Relaxed structures: KNaSr2Br6

In KNaSr2Br6, a fraction x of the Sr atoms was replaced by Ca. Every composition used one cell of 10 atoms with 2 of these sites, and the atoms and the lattice relaxed.

KNaSr2Br6 (R3), relaxed in LDA (VASP):
{"group": "R3", "cell": {"a": 7.622, "c": 19.952}, "sites": [["Br", "9b", 0.0062, 0.3129, 0.1118], ["Br", "9b", 0.0588, 0.6934, 0.2766], ["K", "3a", 0, 0, 0.0004], ["Na", "3a", 0, 0, 0.5104], ["Sr", "3a", 0, 0, 0.2059], ["Sr", "3a", 0, 0, 0.7126]]}

KNaSr2Br6 (R3), relaxed in r2SCAN (GPAW):
{"group": "R3", "cell": {"a": 7.807, "c": 20.713}, "sites": [["Br", "9b", 0, 0.3115, 0.1127], ["Br", "9b", 0.0587, 0.6965, 0.2765], ["K", "3a", 0, 0, 0.0008], ["Na", "3a", 0, 0, 0.5108], ["Sr", "3a", 0, 0, 0.2046], ["Sr", "3a", 0, 0, 0.7104]]}

KNaSr2Br6 (R3), relaxed in PBEsol+D3 (SIESTA):
{"group": "R3", "cell": {"a": 7.796, "c": 19.295}, "sites": [["Br", "9b", 0.0321, 0.7333, 0.3878], ["Br", "9b", 0.0331, 0.3615, 0.5551], ["K", "3a", 0, 0, 0.012], ["Na", "3a", 0, 0, 0.4949], ["Sr", "3a", 0, 0, 0.2807], ["Sr", "3a", 0, 0, 0.7894]]}

KNaSrCaBr6 (R3), relaxed in LDA (VASP):
{"group": "R3", "cell": {"a": 7.541, "c": 19.554}, "sites": [["Br", "9b", 0.0232, 0.3401, 0.7787], ["Br", "9b", 0.0675, 0.7013, 0.2796], ["Ca", "3a", 0, 0, 0.7088], ["K", "3a", 0, 0, 0.9985], ["Na", "3a", 0, 0, 0.5075], ["Sr", "3a", 0, 0, 0.2048]]}

KNaSrCaBr6 (R3), relaxed in r2SCAN (GPAW):
{"group": "R3", "cell": {"a": 7.728, "c": 20.243}, "sites": [["Br", "9b", 0.0248, 0.3378, 0.7792], ["Br", "9b", 0.0682, 0.7045, 0.2796], ["Ca", "3a", 0, 0, 0.7077], ["K", "3a", 0, 0, 0.9982], ["Na", "3a", 0, 0, 0.5083], ["Sr", "3a", 0, 0, 0.2039]]}

KNaSrCaBr6 (R3), relaxed in PBEsol+D3 (SIESTA):
{"group": "R3", "cell": {"a": 7.722, "c": 18.988}, "sites": [["Br", "9b", 0.0313, 0.3417, 0.7808], ["Br", "9b", 0.0748, 0.7085, 0.282], ["Ca", "3a", 0, 0, 0.7131], ["K", "3a", 0, 0, 0.9827], ["Na", "3a", 0, 0, 0.5018], ["Sr", "3a", 0, 0, 0.2084]]}

KNaCa2Br6 (R3), relaxed in LDA (VASP):
{"group": "R3", "cell": {"a": 7.414, "c": 19.263}, "sites": [["Br", "9b", 0.0131, 0.3682, 0.5521], ["Br", "9b", 0.0163, 0.6095, 0.0535], ["Ca", "3a", 0, 0, 0.2914], ["Ca", "3a", 0, 0, 0.7976], ["K", "3a", 0, 0, 0.0069], ["Na", "3a", 0, 0, 0.4929]]}

KNaCa2Br6 (R3), relaxed in r2SCAN (GPAW):
{"group": "R3", "cell": {"a": 7.608, "c": 19.894}, "sites": [["Br", "9b", 0.0366, 0.3442, 0.7817], ["Br", "9b", 0.0738, 0.7247, 0.2796], ["Ca", "3a", 0, 0, 0.2022], ["Ca", "3a", 0, 0, 0.7079], ["K", "3a", 0, 0, 0.993], ["Na", "3a", 0, 0, 0.5075]]}

KNaCa2Br6 (R3), relaxed in PBEsol+D3 (SIESTA):
{"group": "R3", "cell": {"a": 7.574, "c": 18.802}, "sites": [["Br", "9b", 0.0427, 0.344, 0.7848], ["Br", "9b", 0.0814, 0.7356, 0.2844], ["Ca", "3a", 0, 0, 0.2045], ["Ca", "3a", 0, 0, 0.7123], ["K", "3a", 0, 0, 0.9687], ["Na", "3a", 0, 0, 0.5013]]}
